Relaxed structures: Au2Tl2I3Br5

Biaxial strain was applied to Au2Tl2I3Br5 in the (001) plane. Positive strain is tensile. Indices refer to the conventional cell of the ordered crystal (P1). The atoms and the rest of the lattice relaxed, so that the only stress is the imposed one.

Au2Tl2I3Br5 (P1), -1.5% biaxial strain in the (001) plane, relaxed in r2SCAN+rVV10:
12
Lattice="7.7826 0.3039 0.1747 -3.131 -3.6424 -6.9944 -1.8115 7.5151 -0.0139" pbc="T T T"
Tl -3.078 -3.567 -6.959
Br 0.28 2.039 -6.644
I 4.102 1.136 -5.429
I 1.926 -2.363 -4.831
Br 3.934 4.246 -3.567
Tl 1.413 2.116 -3.362
I -1.079 -0.291 -3.294
Au 5.292 2.192 -3.341
Br 2.713 -0.825 -1.864
Br -1.318 2.887 -1.555
Br 2.588 2.259 -0.208
Au 3.89 0.201 0.079

Au2Tl2I3Br5 (P1), -1.5% biaxial strain in the (001) plane, relaxed in rVV10:
12
Lattice="7.7993 0.0054 0.0123 -2.8569 -3.5124 -7.0099 -2.1085 7.6539 -0.0221" pbc="T T T"
Tl -2.821 -3.396 -6.954
Br 0.205 2.054 -6.803
I 4.056 1.09 -5.695
I 0.142 5.175 -4.856
Br 4.002 4.182 -3.679
Au 5.316 2.026 -3.522
Tl 1.429 2.058 -3.471
I -1.183 -0.296 -3.345
Br 2.599 -0.891 -1.993
Br -1.206 2.932 -1.523
Br 2.679 2.237 -0.253
Au 3.894 0.055 -0.002

Au2Tl2I3Br5 (P1), +1.5% biaxial strain in the (001) plane, relaxed in r2SCAN+rVV10:
12
Lattice="8.0177 0.3131 0.1459 -3.1865 -3.771 -6.8478 -1.8644 7.7444 0.0184" pbc="T T T"
Tl -3.133 -3.686 -6.797
Au 0.81 -3.531 -6.771
Br 0.29 2.176 -6.531
I 4.219 1.19 -5.352
I 2.039 -2.469 -4.711
Br 4.125 4.285 -3.438
I -1.103 -0.278 -3.284
Tl 1.482 2.161 -3.306
Au 5.483 2.216 -3.292
Br 2.764 -0.762 -1.842
Br -1.3 2.871 -1.503
Br 2.666 2.287 -0.158

Au2Tl2I3Br5 (P1), +1.5% biaxial strain in the (001) plane, relaxed in rVV10:
12
Lattice="8.0356 0.0059 -0.0017 -2.9278 -3.6533 -6.8375 -2.1713 7.8871 0.0201" pbc="T T T"
Au 1.082 -3.576 -6.836
Tl -2.884 -3.549 -6.774
Br 0.193 2.164 -6.641
I 4.139 1.12 -5.562
I 0.206 5.294 -4.686
Br 4.191 4.232 -3.527
Au 5.485 2.048 -3.439
Tl 1.479 2.12 -3.379
I -1.232 -0.283 -3.318
Br 2.657 -0.851 -1.959
Br -1.213 2.932 -1.459
Br 2.759 2.247 -0.192

Au2Tl2I3Br5 (P1), +3% biaxial strain in the (001) plane, relaxed in r2SCAN+rVV10:
12
Lattice="8.1348 0.3178 0.1209 -3.2059 -3.841 -6.7778 -1.8906 7.8589 0.0439" pbc="T T T"
Tl -3.154 -3.755 -6.719
Au 0.842 -3.588 -6.711
Br 0.31 2.239 -6.483
I 4.284 1.214 -5.314
I 0.21 5.33 -4.622
Br 4.22 4.3 -3.376
I -1.105 -0.263 -3.274
Tl 1.521 2.184 -3.279
Au 5.584 2.232 -3.271
Br 2.787 -0.741 -1.838
Br -1.282 2.873 -1.475
Br 2.696 2.289 -0.136

Au2Tl2I3Br5 (P1), +3% biaxial strain in the (001) plane, relaxed in rVV10:
12
Lattice="8.1534 0.0062 -0.0121 -2.9603 -3.7259 -6.7532 -2.2024 8.0036 0.0451" pbc="T T T"
Au 1.109 -3.644 -6.754
Tl -2.912 -3.627 -6.687
Br 0.205 2.22 -6.568
I 4.184 1.137 -5.497
I 0.238 5.346 -4.601
Au 5.569 2.065 -3.398
Br 4.273 4.252 -3.448
I -1.249 -0.261 -3.306
Tl 1.505 2.148 -3.331
Br 2.691 -0.839 -1.945
Br -1.218 2.94 -1.426
Br 2.792 2.238 -0.157

Au2Tl2I3Br5 (P1), +3% biaxial strain in the (001) plane, other dimensions held, relaxed in r2SCAN+rVV10:
12
Lattice="8.1401 0.3182 0.167 -3.252 -3.8168 -6.9208 -1.8935 7.8586 0.0015" pbc="T T T"
Tl -3.201 -3.744 -6.875
Au 0.796 -3.56 -6.826
Br 0.265 2.272 -6.602
I 4.277 1.217 -5.373
I 2.046 -2.497 -4.775
Br 4.201 4.308 -3.476
I -1.119 -0.249 -3.336
Tl 1.503 2.209 -3.333
Au 5.567 2.241 -3.323
Br 2.809 -0.742 -1.824
Br -1.329 2.883 -1.556
Br 2.689 2.288 -0.14

Au2Tl2I3Br5 (P1), +3% biaxial strain in the (001) plane, other dimensions held, relaxed in rVV10:
12
Lattice="8.1579 0.0061 0.0068 -2.9816 -3.6906 -6.9194 -2.2046 8.0037 -0.0016" pbc="T T T"
Tl -2.942 -3.605 -6.861
Au 1.081 -3.597 -6.907
Br 0.182 2.273 -6.729
I 4.205 1.153 -5.613
I 0.19 5.386 -4.779
Br 4.27 4.259 -3.589
Au -2.589 2.067 -3.497
I -1.249 -0.251 -3.375
Tl 1.504 2.172 -3.412
Br 2.717 -0.828 -1.96
Br -1.251 2.942 -1.507
Br 2.778 2.244 -0.181
